Relaxed structures: LaY3Ni8

One point defect at a time was put into LaY3Ni8: Ni vacancy (site 1 of 4); Ni vacancy (site 3 of 4). The perfect cell has 36 atoms. Its lattice was held, and the atoms relaxed.

LaY3Ni8 (Cm), relaxed in r2SCAN:
{"group": "Cm", "cell": {"a": 8.778, "b": 5.068, "c": 8.782, "beta": 109.46}, "sites": [["La", "2a", 0.0003, 0, 0.0007], ["Ni", "2a", 0.1874, 0, 0.5624], ["Ni", "2a", 0.188, 0.5, 0.0639], ["Ni", "2a", 0.4364, 0, 0.8078], ["Ni", "2a", 0.4371, 0.5, 0.3167], ["Ni", "4b", 0.1857, 0.2507, 0.8078], ["Ni", "4b", 0.1898, 0.2527, 0.3168], ["Y", "2a", 0.3745, 0.5, 0.6236], ["Y", "2a", 0.3755, 0, 0.1263], ["Y", "2a", 0.4998, 0, 0.4996]]}

LaY3Ni8 (Cm), relaxed in PBEsol:
{"group": "Cm", "cell": {"a": 8.707, "b": 5.027, "c": 8.71, "beta": 109.46}, "sites": [["La", "2a", 0.0003, 0, 0.0007], ["Ni", "2a", 0.1874, 0, 0.5623], ["Ni", "2a", 0.1879, 0.5, 0.0636], ["Ni", "2a", 0.4365, 0, 0.8083], ["Ni", "2a", 0.4373, 0.5, 0.3163], ["Ni", "4b", 0.1859, 0.2507, 0.8083], ["Ni", "4b", 0.1896, 0.2523, 0.3164], ["Y", "2a", 0.3746, 0.5, 0.6239], ["Y", "2a", 0.3754, 0, 0.1258], ["Y", "2a", 0.4998, 0, 0.4995]]}

LaY3Ni8 (Cm), relaxed in r2SCAN+rVV10:
{"group": "Cm", "cell": {"a": 8.741, "b": 5.047, "c": 8.744, "beta": 109.46}, "sites": [["La", "2a", 0.4996, 0.5, 0.9991], ["Ni", "2a", 0.0629, 0, 0.6834], ["Ni", "2a", 0.0636, 0.5, 0.1921], ["Ni", "2a", 0.3121, 0, 0.9362], ["Ni", "2a", 0.3126, 0.5, 0.4376], ["Ni", "4b", 0.3103, 0.2474, 0.6833], ["Ni", "4b", 0.3143, 0.2493, 0.192], ["Y", "2a", 0.0003, 0.5, 0.5006], ["Y", "2a", 0.1246, 0.5, 0.874], ["Y", "2a", 0.1254, 0, 0.3762]]}

A neutral Ni vacancy (site 1 of 4) in LaY3Ni8 (Cm), 36-atom cell, relaxed in r2SCAN:
35
Lattice="7.6021 -4.3891 0 7.6021 4.3891 0 -2.534 1.463 8.2806" pbc="T T T"
La 5.454 0.225 0.089
La 9.735 0.231 0.084
La 7.601 3.942 0.089
Ni 2.536 1.463 0.492
Ni 12.672 1.461 0.492
Y 7.604 -1.821 1.02
Y 2.845 -1.286 1.02
Y 12.348 -1.277 0.993
Ni 5.12 -1.479 2.62
Ni 10.086 -1.472 2.628
Ni 1.307 0.695 2.62
Ni 13.907 0.697 2.63
Ni 3.816 0.775 2.63
Ni 11.386 0.78 2.628
Ni 6.373 0.746 2.671
Ni 8.832 0.753 2.652
Ni 7.609 2.886 2.671
Y 7.604 -1.461 4.115
Y 5.071 2.924 4.066
Y 10.136 2.924 4.115
Ni 0.034 0.025 4.644
Ni 5.064 -0.042 4.644
Ni 10.107 0.017 4.643
Y 5.069 -2.899 5.214
Y 2.511 1.449 5.214
Y 7.629 1.448 5.231
Ni 5.066 1.45 6.572
Ni 3.788 3.665 6.577
Ni 6.345 3.666 6.572
Ni 3.802 -0.752 6.714
Ni 6.338 -0.752 6.709
Ni 1.286 -0.724 6.709
Ni 8.847 -0.723 6.704
Ni 0.018 1.473 6.714
Ni 10.118 1.478 6.704

A neutral Ni vacancy (site 1 of 4) in LaY3Ni8 (Cm), 36-atom cell, relaxed in PBEsol:
35
Lattice="7.5404 -4.3534 0 7.5404 4.3534 0 -2.5135 1.4511 8.2121" pbc="T T T"
La 5.35 0.186 0.067
La 9.723 0.191 0.064
La 7.541 3.981 0.067
Ni 12.569 1.449 0.499
Ni 2.516 1.45 0.499
Y 7.542 -1.744 1.023
Y 2.768 -1.306 1.023
Y 4.766 3.053 0.996
Ni 5.069 -1.464 2.594
Ni 10.013 -1.458 2.6
Ni 1.289 0.696 2.594
Ni 6.315 0.738 2.632
Ni 8.764 0.745 2.615
Ni 13.8 0.698 2.603
Ni 3.783 0.76 2.603
Ni 11.296 0.765 2.6
Ni 7.545 2.869 2.632
Y 5.028 2.902 4.04
Y 7.541 -1.45 4.092
Y 10.054 2.901 4.092
Ni 0.032 0.022 4.608
Ni 5.024 -0.038 4.608
Ni 10.024 0.017 4.606
Y 5.027 -2.883 5.161
Y 2.497 1.441 5.161
Y 7.558 1.441 5.174
Ni 5.025 1.446 6.536
Ni 3.763 3.632 6.538
Ni 6.287 3.632 6.536
Ni 1.271 -0.718 6.659
Ni 3.773 -0.741 6.663
Ni 6.284 -0.742 6.659
Ni 8.78 -0.717 6.655
Ni 0.015 1.457 6.663
Ni 10.038 1.462 6.655

A neutral Ni vacancy (site 1 of 4) in LaY3Ni8 (Cm), 36-atom cell, relaxed in r2SCAN+rVV10:
35
Lattice="7.5698 -4.3704 0 7.5698 4.3704 0 -2.5233 1.4568 8.244" pbc="T T T"
La 5.409 0.21 0.083
La 9.718 0.217 0.079
La 7.569 3.952 0.083
Ni 2.526 1.456 0.493
Ni 12.618 1.455 0.493
Y 7.572 -1.787 1.019
Y 2.81 -1.294 1.019
Y 4.75 3.085 0.992
Ni 5.094 -1.472 2.607
Ni 10.047 -1.466 2.615
Ni 1.299 0.694 2.607
Ni 8.795 0.749 2.633
Ni 13.85 0.697 2.617
Ni 3.798 0.769 2.617
Ni 11.339 0.773 2.615
Ni 6.345 0.743 2.651
Ni 7.576 2.874 2.651
Y 7.571 -1.456 4.101
Y 5.048 2.913 4.05
Y 10.093 2.912 4.101
Ni 0.032 0.022 4.624
Ni 5.043 -0.039 4.624
Ni 10.065 0.016 4.622
Y 5.047 -2.889 5.188
Y 2.502 1.444 5.188
Y 7.594 1.443 5.203
Ni 5.045 1.447 6.551
Ni 3.774 3.648 6.555
Ni 6.316 3.649 6.551
Ni 1.28 -0.72 6.681
Ni 3.787 -0.748 6.686
Ni 6.31 -0.749 6.681
Ni 8.81 -0.719 6.676
Ni 0.018 1.465 6.686
Ni 10.074 1.471 6.676

A neutral Ni vacancy (site 3 of 4) in LaY3Ni8 (Cm), 36-atom cell, relaxed in r2SCAN:
35
Lattice="7.6021 -4.3891 0 7.6021 4.3891 0 -2.534 1.463 8.2806" pbc="T T T"
La 0.014 -0.008 0.072
Ni 2.536 1.483 0.515
Ni 7.586 1.451 0.515
Ni 5.178 -2.99 0.599
Y 7.711 -1.373 0.999
Y 5.045 2.787 0.999
Y 2.461 -1.421 1.197
Ni 5.055 -1.477 2.618
Ni 10.143 -1.458 2.594
Ni 3.785 0.723 2.616
Ni 6.334 0.723 2.594
Ni 11.409 0.749 2.618
Ni 8.868 0.75 2.616
Ni 6.325 -3.652 2.663
Ni 1.277 0.751 2.658
Ni 7.59 2.908 2.658
Y 7.58 -1.452 4.1
Y 5.048 2.94 4.1
Y 2.513 -1.451 4.258
Ni -0.035 0.02 4.692
Ni 5.051 0.002 4.654
Ni 10.126 0.014 4.654
Y 2.517 1.514 5.112
Y 7.55 1.452 5.112
Y 5.054 -2.918 5.174
Ni 3.873 -0.778 6.723
Ni 6.377 -0.687 6.686
Ni 8.856 -0.732 6.678
Ni 10.212 1.424 6.723
Ni -0.06 1.491 6.684
Ni 5.062 1.474 6.678
Ni 3.783 3.599 6.686
Ni 6.28 3.695 6.684
La 2.449 1.23 8.179
La 7.761 1.653 8.179

A neutral Ni vacancy (site 3 of 4) in LaY3Ni8 (Cm), 36-atom cell, relaxed in PBEsol:
35
Lattice="7.5404 -4.3534 0 7.5404 4.3534 0 -2.5135 1.4511 8.2121" pbc="T T T"
La 0.016 -0.009 0.058
Ni 7.525 1.441 0.513
Ni 2.515 1.469 0.513
Ni 5.121 -2.956 0.573
Y 7.627 -1.382 0.999
Y 5.01 2.793 0.999
Y 2.455 -1.417 1.147
Ni 6.276 -3.624 2.631
Ni 5.017 -1.463 2.591
Ni 10.059 -1.449 2.577
Ni 1.267 0.74 2.628
Ni 3.755 0.719 2.59
Ni 6.284 0.72 2.577
Ni 8.795 0.742 2.59
Ni 11.315 0.74 2.591
Ni 7.533 2.886 2.628
Y 7.525 -1.435 4.077
Y 5.006 2.908 4.077
Y 2.502 -1.445 4.193
Ni -0.029 0.017 4.649
Ni 5.013 0.002 4.616
Ni 10.046 0.011 4.616
Y 5.016 -2.896 5.13
Y 2.493 1.482 5.086
Y 7.503 1.454 5.086
Ni 6.318 -0.684 6.635
Ni 8.786 -0.723 6.63
Ni -0.05 1.476 6.634
Ni 5.02 1.459 6.63
Ni 3.751 3.577 6.635
Ni 6.237 3.659 6.634
Ni 3.826 -0.767 6.666
Ni 10.118 1.424 6.666
La 2.443 1.261 8.132
La 7.669 1.607 8.132

A neutral Ni vacancy (site 3 of 4) in LaY3Ni8 (Cm), 36-atom cell, relaxed in r2SCAN+rVV10:
35
Lattice="7.5698 -4.3704 0 7.5698 4.3704 0 -2.5233 1.4568 8.244" pbc="T T T"
La 0.015 -0.009 0.071
Ni 7.553 1.446 0.513
Ni 2.525 1.477 0.513
Ni 5.15 -2.973 0.59
Y 7.671 -1.373 0.997
Y 5.025 2.784 0.997
Y 2.457 -1.419 1.174
Ni 6.299 -3.637 2.649
Ni 5.036 -1.47 2.605
Ni 10.099 -1.452 2.584
Ni 1.271 0.747 2.643
Ni 3.769 0.72 2.602
Ni 6.307 0.721 2.584
Ni 8.831 0.747 2.602
Ni 11.361 0.745 2.605
Ni 7.559 2.896 2.643
Y 7.551 -1.442 4.086
Y 5.025 2.923 4.086
Y 2.505 -1.446 4.226
Ni 5.031 0.002 4.634
Ni 10.084 0.012 4.634
Ni -0.032 0.019 4.671
Y 2.504 1.497 5.097
Y 7.525 1.454 5.097
Y 5.033 -2.906 5.152
Ni 3.85 -0.773 6.692
Ni 6.348 -0.685 6.658
Ni 8.819 -0.729 6.651
Ni 10.164 1.423 6.692
Ni -0.057 1.482 6.657
Ni 5.041 1.468 6.651
Ni 3.767 3.586 6.658
Ni 6.258 3.678 6.657
La 2.441 1.236 8.148
La 7.72 1.639 8.148
